Relaxed structures: Li2ZnGe

In Li2ZnGe, one Zn atom in 8 was replaced by Cu or In. All runs used one cell of 32 atoms, in which the atoms and the lattice relaxed.

Li2ZnGe (F-43m), relaxed in PBEsol (GPAW):
{"group": "F-43m", "cell": {"a": 6.097}, "sites": [["Ge", "4b", 0, 0, 0.5], ["Li", "4a", 0, 0, 0], ["Li", "4c", 0.25, 0.25, 0.25], ["Zn", "4d", 0.25, 0.25, 0.75]]}

Cu substituting for Zn in Li2ZnGe (F-43m), 1 in 8, relaxed in PBEsol (GPAW):
{"group": "F-43m", "cell": {"a": 12.139}, "sites": [["Cu", "4d", 0.25, 0.25, 0.75], ["Ge", "16e", 0.1249, 0.1249, 0.3751], ["Ge", "16e", 0.1272, 0.1272, 0.8728], ["Li", "4a", 0, 0, 0], ["Li", "4b", 0, 0, 0.5], ["Li", "16e", 0.1245, 0.1245, 0.1245], ["Li", "16e", 0.1283, 0.1283, 0.6283], ["Li", "24g", 0.0011, 0.25, 0.75], ["Zn", "4c", 0.25, 0.25, 0.25], ["Zn", "24f", 0, 0, 0.2487]]}

In substituting for Zn in Li2ZnGe (F-43m), 1 in 8, relaxed in PBEsol (GPAW):
{"group": "F-43m", "cell": {"a": 12.359}, "sites": [["Ge", "16e", 0.1202, 0.1202, 0.8798], ["Ge", "16e", 0.125, 0.125, 0.375], ["In", "4d", 0.25, 0.25, 0.75], ["Li", "4a", 0, 0, 0], ["Li", "4b", 0, 0, 0.5], ["Li", "16e", 0.1187, 0.1187, 0.6187], ["Li", "16e", 0.1258, 0.1258, 0.1258], ["Li", "24g", 0.0006, 0.25, 0.75], ["Zn", "4c", 0.25, 0.25, 0.25], ["Zn", "24f", 0, 0, 0.2494]]}
